Relaxed structures: Sn2TeSe

In Sn2TeSe, every Sn atom was replaced by Cd or Pb. Each began in the structure of Sn2TeSe, and the atoms and the lattice relaxed within its symmetry.

Pb2TeSe (Pmc21), held on the lattice of Sn2TeSe, relaxed in rVV10:
{"group": "Pmc2_1", "cell": {"a": 4.39, "b": 4.742, "c": 12.219}, "sites": [["Pb", "2a", 0, 0.0745, 0.1251], ["Pb", "2b", 0.5, 0.4995, 0.8747], ["Se", "2b", 0.5, 0.4815, 0.6251], ["Te", "2a", 0, 0.0005, 0.8751]]}
